Computed properties of PbHfSi2O8 (Imm2)

PbHfSi2O8 was modelled from SnGeSi2O8 (Imm2; itself made from SiO2 by substitution) by replacing Ge by Hf, then replacing Sn by Pb.

How was it computed?
We optimised the atoms and lattice with plane-wave r2SCAN in VASP, keeping the symmetry. We then ran the hybrid HSE06@PBE (GPAW) on the result. For comparison we relaxed it with PBEsol (GPAW).

Computing times, on virtual CPUs of a shared server
Method | k-points | One run
r2SCAN (VASP) | 6×6×6 | not given
r2SCAN (GPAW) | 6×6×6 | 5.3 min on 4 CPUs
PBEsol (GPAW) | 6×6×6 | 4.4 min on 2 CPUs
TASK (GPAW) | 6×6×6 | 6.2 min on 2 CPUs
HSE06@PBE (GPAW) | 3×3×3 | 3.3 min on 2 CPUs
One run is the wall time to compute the 12-atom cell from scratch, at fixed geometry with those k-points, plus any analysis of its bands, orbitals and charges, which differs between methods.

A machine-learned potential finds that this structure, once disturbed, distorts and gains at least 80 meV per atom. Spin-orbit coupling is left out of the properties listed below, though the crystal holds Pb.

Where are the atoms?
The crystal is orthorhombic (Imm2). Its primitive cell in POSCAR format:
PbHfSi2O8
1.0
3.2358 -3.2152 3.0189
-3.2358 3.2152 3.0189
-3.2358 -3.2152 -3.0189
O Si Hf Pb
8 2 1 1
Direct
0.0332 0.7212 0.6881
0.3956 0.205 0.1906
0.0332 0.3451 0.3119
0.0145 0.205 0.8094
0.4694 0.1489 0.6795
0.9792 0.7866 0.1926
0.4694 0.7899 0.3205
0.594 0.7866 0.8074
0.0037 0.0037 0
0.2556 0.7556 0.5
0.7553 0.2553 0.5
0.4971 0.4971 0

What does the calculation predict?
Property | Method and value
Band gap (eV) | r2SCAN gives 1.97, HSE06@PBE gives 3.18, PBEsol gives 1.45
Formation energy (eV/atom) | r2SCAN gives −2.483, PBEsol gives −2.292
Volume per atom (Å³) | r2SCAN gives 10.47, PBEsol gives 10.57
Harmonic-mean electron mass (m_e) | r2SCAN gives 0.309, PBEsol gives 0.279

In r2SCAN the gap is direct; the valence edge is mainly O p; the conduction edge is mainly Pb s and O p.

What is known of its stability?
At 0 K, the machine-learned potential SevenNet-0+D3(BJ) finds it unstable, with imaginary vibration at the zone centre (down to 200i cm⁻¹).